Tetragonal MgAg2F12 from first principles

This crystal was derived from MgAu2F12 (P-4m2) by replacing Au by Ag.

r2SCAN+D3(BJ): meta-GGA DFT (VASP), gave the structure
HSE06@PBE: hybrid DFT (GPAW), at the r2SCAN+D3(BJ) geometry
rev-vdW-DF2: plane-wave DFT (VASP), relaxed for itself

Computing times, on virtual CPUs of a shared Intel Xeon server
Method | k-points | One run
r2SCAN+D3(BJ) (VASP) | 4×4×4 | not given
r2SCAN+D3(BJ) (GPAW) | 4×4×4 | 7.7 min on 8 CPUs
rev-vdW-DF2 (VASP) | 4×4×4 | not given
r2SCAN (Quantum ESPRESSO) | 4×4×4 | not given
HSE06@PBE (GPAW) | 3×3×2 | 2.4 min on 4 CPUs
One run is the wall time to compute the 15-atom cell from scratch, at fixed geometry with those k-points, plus any analysis of its bands, orbitals and charges, which differs between methods.

A machine-learned potential finds that this structure, once disturbed, distorts and gains at least 71 meV per atom.

data_MgAg2F12
_symmetry_space_group_name_H-M 'P-4m2'
_symmetry_Int_Tables_number 115
_cell_length_a 5.85
_cell_length_b 5.85
_cell_length_c 6.319
_cell_angle_alpha 90
_cell_angle_beta 90
_cell_angle_gamma 90
loop_
_atom_site_label
_atom_site_fract_x
_atom_site_fract_y
_atom_site_fract_z
F1 0.2044 0.2437 0.205
F2 0.5 0 0.4834
F3 0.5 0 0.0812
Mg1 0 0 0
Ag1 0 0.5 0.2197

Mg has 8 F at 2.27 Å; Ag has 6 F at 1.88 to 1.92 Å.

Property | r2SCAN+D3(BJ) | HSE06@PBE | rev-vdW-DF2
Band gap (eV) | 1.04 | 2.65 | 0.65
Formation energy (eV/atom) | −1.269 | n/a | −1.219
Volume per atom (Å³) | 14.42 | n/a | 14.95
Harmonic-mean electron mass (m_e) | 0.901 | n/a | n/a
Harmonic-mean hole mass (m_e) | 4.35 | n/a | n/a

In r2SCAN+D3(BJ) the gap is direct; the valence edge is mainly F p; the conduction edge is mainly F p and Ag d. In GPAW, r2SCAN+D3(BJ) gives a band gap of 1.13 eV. The machine-learned potential SevenNet-l3i5+D3(BJ) disagrees on the volume per atom, giving 17.79 Å³.

At 0 K, the machine-learned potential SevenNet-l3i5+D3(BJ) finds it unstable, with imaginary vibration at the zone centre (down to 142i cm⁻¹).